Relaxed structures: Ta2O5

Biaxial strain was applied to Ta2O5 in the (100) plane. Positive strain is tensile. The atoms and the rest of the lattice relaxed, so that the only stress is the imposed one.

Ta2O5 (C2/c), -2% biaxial strain in the (100) plane, relaxed in HSE06 (VASP):
{"group": "C2/c", "cell": {"a": 12.963, "b": 4.776, "c": 5.428, "beta": 103.72}, "sites": [["O", "4e", 0, 0.0994, 0.25], ["O", "8f", 0.1102, 0.4384, 0.9692], ["O", "8f", 0.2058, 0.0746, 0.6298], ["Ta", "8f", 0.1391, 0.2428, 0.2702]]}

Ta2O5 (C2/c), -2% biaxial strain in the (100) plane, relaxed in PBEsol (VASP):
{"group": "C2/c", "cell": {"a": 12.988, "b": 4.774, "c": 5.418, "beta": 103.98}, "sites": [["O", "4e", 0, 0.0941, 0.25], ["O", "8f", 0.1096, 0.4374, 0.966], ["O", "8f", 0.2065, 0.0769, 0.6319], ["Ta", "8f", 0.139, 0.2406, 0.2699]]}

Ta2O5 (C2/c), -2% biaxial strain in the (100) plane, relaxed in r2SCAN (VASP):
{"group": "C2/c", "cell": {"a": 12.994, "b": 4.775, "c": 5.431, "beta": 104.01}, "sites": [["O", "4e", 0, 0.0947, 0.25], ["O", "8f", 0.109, 0.4364, 0.9647], ["O", "8f", 0.206, 0.076, 0.6307], ["Ta", "8f", 0.1387, 0.2419, 0.2684]]}

Ta2O5 (C2/c), -1% biaxial strain in the (100) plane, relaxed in HSE06 (VASP):
{"group": "C2/c", "cell": {"a": 12.889, "b": 4.825, "c": 5.484, "beta": 103.58}, "sites": [["O", "4e", 0, 0.1032, 0.25], ["O", "8f", 0.1108, 0.4433, 0.9749], ["O", "8f", 0.2053, 0.0719, 0.6282], ["Ta", "8f", 0.1399, 0.2449, 0.2693]]}

Ta2O5 (C2/c), -1% biaxial strain in the (100) plane, relaxed in PBEsol (VASP):
{"group": "C2/c", "cell": {"a": 12.911, "b": 4.823, "c": 5.473, "beta": 103.82}, "sites": [["O", "4e", 0, 0.0976, 0.25], ["O", "8f", 0.1101, 0.4425, 0.972], ["O", "8f", 0.2058, 0.074, 0.6299], ["Ta", "8f", 0.1398, 0.2429, 0.2694]]}

Ta2O5 (C2/c), -1% biaxial strain in the (100) plane, relaxed in r2SCAN (VASP):
{"group": "C2/c", "cell": {"a": 12.917, "b": 4.824, "c": 5.487, "beta": 103.9}, "sites": [["O", "4e", 0, 0.0982, 0.25], ["O", "8f", 0.1095, 0.4411, 0.9699], ["O", "8f", 0.2055, 0.0734, 0.629], ["Ta", "8f", 0.1394, 0.244, 0.2673]]}

Ta2O5 (C2/c), +1% biaxial strain in the (100) plane, relaxed in HSE06 (VASP):
{"group": "C2/c", "cell": {"a": 12.752, "b": 4.922, "c": 5.595, "beta": 103.4}, "sites": [["O", "4e", 0, 0.1135, 0.25], ["O", "8f", 0.1124, 0.451, 0.9841], ["O", "8f", 0.2042, 0.0669, 0.6255], ["Ta", "8f", 0.1417, 0.2494, 0.2667]]}

Ta2O5 (C2/c), +1% biaxial strain in the (100) plane, relaxed in PBEsol (VASP):
{"group": "C2/c", "cell": {"a": 12.77, "b": 4.92, "c": 5.584, "beta": 103.59}, "sites": [["O", "4e", 0, 0.1079, 0.25], ["O", "8f", 0.1116, 0.4508, 0.9819], ["O", "8f", 0.2046, 0.0684, 0.6263], ["Ta", "8f", 0.1415, 0.2477, 0.2676]]}

Ta2O5 (C2/c), +1% biaxial strain in the (100) plane, relaxed in r2SCAN (VASP):
{"group": "C2/c", "cell": {"a": 12.776, "b": 4.921, "c": 5.598, "beta": 103.75}, "sites": [["O", "4e", 0, 0.1079, 0.25], ["O", "8f", 0.111, 0.4486, 0.9787], ["O", "8f", 0.2044, 0.0684, 0.6263], ["Ta", "8f", 0.1411, 0.2485, 0.2645]]}

Ta2O5 (C2/c), +2% biaxial strain in the (100) plane, relaxed in HSE06 (VASP):
{"group": "C2/c", "cell": {"a": 12.686, "b": 4.971, "c": 5.65, "beta": 103.37}, "sites": [["O", "4e", 0, 0.1196, 0.25], ["O", "8f", 0.1133, 0.4537, 0.9875], ["O", "8f", 0.2037, 0.0645, 0.6246], ["Ta", "8f", 0.1426, 0.2517, 0.2649]]}

Ta2O5 (C2/c), +2% biaxial strain in the (100) plane, relaxed in PBEsol (VASP):
{"group": "C2/c", "cell": {"a": 12.704, "b": 4.969, "c": 5.639, "beta": 103.54}, "sites": [["O", "4e", 0, 0.1141, 0.25], ["O", "8f", 0.1125, 0.454, 0.9857], ["O", "8f", 0.2039, 0.0659, 0.625], ["Ta", "8f", 0.1425, 0.2501, 0.2662]]}

Ta2O5 (C2/c), +2% biaxial strain in the (100) plane, relaxed in r2SCAN (VASP):
{"group": "C2/c", "cell": {"a": 12.709, "b": 4.97, "c": 5.653, "beta": 103.72}, "sites": [["O", "4e", 0, 0.1138, 0.25], ["O", "8f", 0.1118, 0.4513, 0.9821], ["O", "8f", 0.2039, 0.0661, 0.6254], ["Ta", "8f", 0.1421, 0.2509, 0.2627]]}

Ta2O5 (C2/c), +2% biaxial strain in the (100) plane, other dimensions held, relaxed in HSE06 (VASP):
{"group": "C2/c", "cell": {"a": 12.833, "b": 4.971, "c": 5.65, "beta": 103.74}, "sites": [["O", "4e", 0, 0.1241, 0.25], ["O", "8f", 0.1143, 0.4536, 0.9882], ["O", "8f", 0.204, 0.0641, 0.6244], ["Ta", "8f", 0.1424, 0.2508, 0.266]]}

Ta2O5 (C2/c), +2% biaxial strain in the (100) plane, other dimensions held, relaxed in PBEsol (VASP):
{"group": "C2/c", "cell": {"a": 12.853, "b": 4.969, "c": 5.639, "beta": 103.95}, "sites": [["O", "4e", 0, 0.1191, 0.25], ["O", "8f", 0.1136, 0.4536, 0.986], ["O", "8f", 0.2043, 0.0655, 0.6249], ["Ta", "8f", 0.1424, 0.2492, 0.2671]]}

Ta2O5 (C2/c), +2% biaxial strain in the (100) plane, other dimensions held, relaxed in r2SCAN (VASP):
{"group": "C2/c", "cell": {"a": 12.859, "b": 4.97, "c": 5.653, "beta": 104.07}, "sites": [["O", "4e", 0, 0.1184, 0.25], ["O", "8f", 0.1129, 0.4513, 0.983], ["O", "8f", 0.2042, 0.0656, 0.6252], ["Ta", "8f", 0.1419, 0.2499, 0.264]]}
